Relaxed structures: Ca2Cd3Se4Te

A uniaxial stress strained Ca2Cd3Se4Te along [100]. Positive strain is tensile. Indices refer to the conventional cell of the ordered crystal (Cm). The atoms and the rest of the lattice relaxed, so that the only stress is the imposed one.

Ca2Cd3Se4Te (Cm), relaxed in HSE06 (our DFT code):
{"group": "Cm", "cell": {"a": 13.112, "b": 5.891, "c": 9.262, "beta": 134.53}, "sites": [["Ca", "2a", 0.1031, 0.5, 0.7932], ["Ca", "2a", 0.1889, 0, 0.5796], ["Cd", "2a", 0.3137, 0.5, 0.4158], ["Cd", "2a", 0.3951, 0, 0.2083], ["Cd", "2a", 0.4969, 0.5, 0.994], ["Se", "2a", 0.0937, 0, 0.7948], ["Se", "2a", 0.2089, 0.5, 0.6032], ["Se", "2a", 0.2985, 0, 0.3872], ["Se", "2a", 0.3952, 0.5, 0.1966], ["Te", "2a", 0.006, 0.5, 0.0273]]}

Ca2Cd3Se4Te (Cm), +0.75% uniaxial strain along [100], relaxed in HSE06 (our DFT code):
{"group": "Cm", "cell": {"a": 13.175, "b": 5.881, "c": 9.28, "beta": 134.62}, "sites": [["Ca", "2a", 0.1033, 0.5, 0.4131], ["Ca", "2a", 0.1892, 0, 0.7988], ["Cd", "2a", 0.3137, 0.5, 0.2119], ["Cd", "2a", 0.394, 0, 0.5811], ["Cd", "2a", 0.4967, 0.5, 0.0006], ["Se", "2a", 0.094, 0, 0.3928], ["Se", "2a", 0.2093, 0.5, 0.8144], ["Se", "2a", 0.2986, 0, 0.2099], ["Se", "2a", 0.3952, 0.5, 0.5929], ["Te", "2a", 0.0062, 0.5, 0.9844]]}

Ca2Cd3Se4Te (Cm), +0.75% uniaxial strain along [100], relaxed in PBEsol (our DFT code):
{"group": "Cm", "cell": {"a": 13.018, "b": 5.814, "c": 9.183, "beta": 134.65}, "sites": [["Ca", "2a", 0.1016, 0.5, 0.4126], ["Ca", "2a", 0.1884, 0, 0.7977], ["Cd", "2a", 0.3149, 0.5, 0.2129], ["Cd", "2a", 0.3966, 0, 0.5832], ["Cd", "2a", 0.4968, 0.5, 0.9985], ["Se", "2a", 0.0955, 0, 0.394], ["Se", "2a", 0.2081, 0.5, 0.814], ["Se", "2a", 0.2968, 0, 0.2079], ["Se", "2a", 0.3943, 0.5, 0.5933], ["Te", "2a", 0.007, 0.5, 0.9859]]}

Ca2Cd3Se4Te (Cm), +0.75% uniaxial strain along [100], relaxed in r2SCAN (our DFT code):
{"group": "Cm", "cell": {"a": 13.169, "b": 5.878, "c": 9.28, "beta": 134.63}, "sites": [["Ca", "2a", 0.1032, 0.5, 0.4135], ["Ca", "2a", 0.1889, 0, 0.7983], ["Cd", "2a", 0.3135, 0.5, 0.2111], ["Cd", "2a", 0.3945, 0, 0.5818], ["Cd", "2a", 0.4974, 0.5, 0.0001], ["Se", "2a", 0.0946, 0, 0.3937], ["Se", "2a", 0.2081, 0.5, 0.8133], ["Se", "2a", 0.2988, 0, 0.2092], ["Se", "2a", 0.3951, 0.5, 0.5931], ["Te", "2a", 0.0058, 0.5, 0.9859]]}

Ca2Cd3Se4Te (Cm), +0.75% uniaxial strain along [100], relaxed in optB88-vdW (CP2K):
{"group": "Cm", "cell": {"a": 13.271, "b": 5.917, "c": 9.379, "beta": 134.63}, "sites": [["Ca", "2a", 0.1035, 0.5, 0.4137], ["Ca", "2a", 0.1877, 0, 0.7968], ["Cd", "2a", 0.3129, 0.5, 0.2098], ["Cd", "2a", 0.3963, 0, 0.5832], ["Cd", "2a", 0.4983, 0.5, 0.001], ["Se", "2a", 0.0968, 0, 0.3978], ["Se", "2a", 0.2053, 0.5, 0.809], ["Se", "2a", 0.2994, 0, 0.2064], ["Se", "2a", 0.3949, 0.5, 0.5939], ["Te", "2a", 0.0048, 0.5, 0.9882]]}

Ca2Cd3Se4Te (Cm), +1.5% uniaxial strain along [100], relaxed in HSE06 (our DFT code):
{"group": "Cm", "cell": {"a": 13.147, "b": 5.869, "c": 9.301, "beta": 134.32}, "sites": [["Ca", "2a", 0.1035, 0.5, 0.4132], ["Ca", "2a", 0.1894, 0, 0.7993], ["Cd", "2a", 0.3138, 0.5, 0.2126], ["Cd", "2a", 0.393, 0, 0.5801], ["Cd", "2a", 0.4966, 0.5, 0.0022], ["Se", "2a", 0.0943, 0, 0.3931], ["Se", "2a", 0.2097, 0.5, 0.8142], ["Se", "2a", 0.2987, 0, 0.2099], ["Se", "2a", 0.395, 0.5, 0.5916], ["Te", "2a", 0.0062, 0.5, 0.9837]]}

Ca2Cd3Se4Te (Cm), +1.5% uniaxial strain along [100], relaxed in PBEsol (our DFT code):
{"group": "Cm", "cell": {"a": 12.983, "b": 5.806, "c": 9.197, "beta": 134.31}, "sites": [["Ca", "2a", 0.1017, 0.5, 0.4126], ["Ca", "2a", 0.1886, 0, 0.7981], ["Cd", "2a", 0.3149, 0.5, 0.2131], ["Cd", "2a", 0.3961, 0, 0.5827], ["Cd", "2a", 0.4968, 0.5, 0.9992], ["Se", "2a", 0.0956, 0, 0.3941], ["Se", "2a", 0.2082, 0.5, 0.8137], ["Se", "2a", 0.2968, 0, 0.208], ["Se", "2a", 0.3943, 0.5, 0.5929], ["Te", "2a", 0.0071, 0.5, 0.9856]]}

Ca2Cd3Se4Te (Cm), +1.5% uniaxial strain along [100], relaxed in r2SCAN (our DFT code):
{"group": "Cm", "cell": {"a": 13.139, "b": 5.867, "c": 9.3, "beta": 134.33}, "sites": [["Ca", "2a", 0.1033, 0.5, 0.4136], ["Ca", "2a", 0.189, 0, 0.7987], ["Cd", "2a", 0.3136, 0.5, 0.2115], ["Cd", "2a", 0.3938, 0, 0.5812], ["Cd", "2a", 0.4973, 0.5, 0.0011], ["Se", "2a", 0.0949, 0, 0.394], ["Se", "2a", 0.2083, 0.5, 0.813], ["Se", "2a", 0.2988, 0, 0.2092], ["Se", "2a", 0.395, 0.5, 0.5922], ["Te", "2a", 0.0059, 0.5, 0.9856]]}

Ca2Cd3Se4Te (Cm), +1.5% uniaxial strain along [100], relaxed in optB88-vdW (CP2K):
{"group": "Cm", "cell": {"a": 13.238, "b": 5.908, "c": 9.398, "beta": 134.31}, "sites": [["Ca", "2a", 0.1036, 0.5, 0.4137], ["Ca", "2a", 0.1879, 0, 0.7971], ["Cd", "2a", 0.3129, 0.5, 0.2102], ["Cd", "2a", 0.3959, 0, 0.5828], ["Cd", "2a", 0.4983, 0.5, 0.0016], ["Se", "2a", 0.0969, 0, 0.3981], ["Se", "2a", 0.2053, 0.5, 0.8086], ["Se", "2a", 0.2993, 0, 0.2063], ["Se", "2a", 0.3949, 0.5, 0.5935], ["Te", "2a", 0.005, 0.5, 0.9881]]}

Ca2Cd3Se4Te (Cm), +2.25% uniaxial strain along [100], relaxed in HSE06 (our DFT code):
{"group": "Cm", "cell": {"a": 13.127, "b": 5.856, "c": 9.327, "beta": 134.05}, "sites": [["Ca", "2a", 0.1038, 0.5, 0.4134], ["Ca", "2a", 0.1894, 0, 0.8], ["Cd", "2a", 0.3137, 0.5, 0.2138], ["Cd", "2a", 0.3914, 0, 0.5784], ["Cd", "2a", 0.4971, 0.5, 0.0067], ["Se", "2a", 0.095, 0, 0.3938], ["Se", "2a", 0.2105, 0.5, 0.814], ["Se", "2a", 0.2989, 0, 0.2096], ["Se", "2a", 0.3943, 0.5, 0.5882], ["Te", "2a", 0.0059, 0.5, 0.9821]]}

Ca2Cd3Se4Te (Cm), +2.25% uniaxial strain along [100], relaxed in PBEsol (our DFT code):
{"group": "Cm", "cell": {"a": 12.95, "b": 5.796, "c": 9.213, "beta": 133.98}, "sites": [["Ca", "2a", 0.1018, 0.5, 0.4126], ["Ca", "2a", 0.1888, 0, 0.7985], ["Cd", "2a", 0.3149, 0.5, 0.2136], ["Cd", "2a", 0.3955, 0, 0.5822], ["Cd", "2a", 0.4968, 0.5, 0.0003], ["Se", "2a", 0.0957, 0, 0.3943], ["Se", "2a", 0.2083, 0.5, 0.8132], ["Se", "2a", 0.2968, 0, 0.208], ["Se", "2a", 0.3943, 0.5, 0.5922], ["Te", "2a", 0.0071, 0.5, 0.9852]]}

Ca2Cd3Se4Te (Cm), +2.25% uniaxial strain along [100], relaxed in r2SCAN (our DFT code):
{"group": "Cm", "cell": {"a": 13.113, "b": 5.856, "c": 9.323, "beta": 134.04}, "sites": [["Ca", "2a", 0.1035, 0.5, 0.4136], ["Ca", "2a", 0.1891, 0, 0.7991], ["Cd", "2a", 0.3136, 0.5, 0.2124], ["Cd", "2a", 0.393, 0, 0.5802], ["Cd", "2a", 0.4975, 0.5, 0.0037], ["Se", "2a", 0.0953, 0, 0.3944], ["Se", "2a", 0.2088, 0.5, 0.8127], ["Se", "2a", 0.2988, 0, 0.209], ["Se", "2a", 0.3947, 0.5, 0.5904], ["Te", "2a", 0.0058, 0.5, 0.9846]]}

Ca2Cd3Se4Te (Cm), +2.25% uniaxial strain along [100], relaxed in optB88-vdW (CP2K):
{"group": "Cm", "cell": {"a": 13.207, "b": 5.899, "c": 9.418, "beta": 134.0}, "sites": [["Ca", "2a", 0.1036, 0.5, 0.4137], ["Ca", "2a", 0.1879, 0, 0.7974], ["Cd", "2a", 0.3131, 0.5, 0.211], ["Cd", "2a", 0.3956, 0, 0.5825], ["Cd", "2a", 0.4983, 0.5, 0.003], ["Se", "2a", 0.0972, 0, 0.3984], ["Se", "2a", 0.2054, 0.5, 0.808], ["Se", "2a", 0.2992, 0, 0.206], ["Se", "2a", 0.3947, 0.5, 0.5923], ["Te", "2a", 0.005, 0.5, 0.9877]]}

Ca2Cd3Se4Te (Cm), +2.25% uniaxial strain along [100], other dimensions held, relaxed in HSE06 (our DFT code):
{"group": "Cm", "cell": {"a": 13.205, "b": 5.892, "c": 9.364, "beta": 134.29}, "sites": [["Ca", "2a", 0.1044, 0.5, 0.4141], ["Ca", "2a", 0.1895, 0, 0.8003], ["Cd", "2a", 0.3136, 0.5, 0.2139], ["Cd", "2a", 0.3892, 0, 0.5768], ["Cd", "2a", 0.4968, 0.5, 0.0072], ["Se", "2a", 0.0949, 0, 0.3938], ["Se", "2a", 0.212, 0.5, 0.8154], ["Se", "2a", 0.2994, 0, 0.2105], ["Se", "2a", 0.3942, 0.5, 0.5869], ["Te", "2a", 0.006, 0.5, 0.9812]]}

Ca2Cd3Se4Te (Cm), +2.25% uniaxial strain along [100], other dimensions held, relaxed in PBEsol (our DFT code):
{"group": "Cm", "cell": {"a": 13.054, "b": 5.823, "c": 9.273, "beta": 134.35}, "sites": [["Ca", "2a", 0.1023, 0.5, 0.4131], ["Ca", "2a", 0.1885, 0, 0.7983], ["Cd", "2a", 0.3149, 0.5, 0.2137], ["Cd", "2a", 0.3958, 0, 0.5822], ["Cd", "2a", 0.4968, 0.5, 0.0005], ["Se", "2a", 0.0949, 0, 0.3937], ["Se", "2a", 0.2086, 0.5, 0.8134], ["Se", "2a", 0.2969, 0, 0.2086], ["Se", "2a", 0.3943, 0.5, 0.5921], ["Te", "2a", 0.0071, 0.5, 0.9844]]}

Ca2Cd3Se4Te (Cm), +2.25% uniaxial strain along [100], other dimensions held, relaxed in r2SCAN (our DFT code):
{"group": "Cm", "cell": {"a": 13.2, "b": 5.887, "c": 9.364, "beta": 134.29}, "sites": [["Ca", "2a", 0.1039, 0.5, 0.4141], ["Ca", "2a", 0.189, 0, 0.7991], ["Cd", "2a", 0.3136, 0.5, 0.2125], ["Cd", "2a", 0.3923, 0, 0.5795], ["Cd", "2a", 0.4973, 0.5, 0.0041], ["Se", "2a", 0.0948, 0, 0.394], ["Se", "2a", 0.2096, 0.5, 0.8134], ["Se", "2a", 0.2991, 0, 0.2096], ["Se", "2a", 0.3946, 0.5, 0.5898], ["Te", "2a", 0.0058, 0.5, 0.9839]]}

Ca2Cd3Se4Te (Cm), +2.25% uniaxial strain along [100], other dimensions held, relaxed in optB88-vdW (CP2K):
{"group": "Cm", "cell": {"a": 13.305, "b": 5.926, "c": 9.468, "beta": 134.32}, "sites": [["Ca", "2a", 0.104, 0.5, 0.4141], ["Ca", "2a", 0.1877, 0, 0.7973], ["Cd", "2a", 0.313, 0.5, 0.2111], ["Cd", "2a", 0.3956, 0, 0.5822], ["Cd", "2a", 0.4983, 0.5, 0.0035], ["Se", "2a", 0.0966, 0, 0.3979], ["Se", "2a", 0.2058, 0.5, 0.8083], ["Se", "2a", 0.2994, 0, 0.2065], ["Se", "2a", 0.3947, 0.5, 0.5921], ["Te", "2a", 0.005, 0.5, 0.987]]}
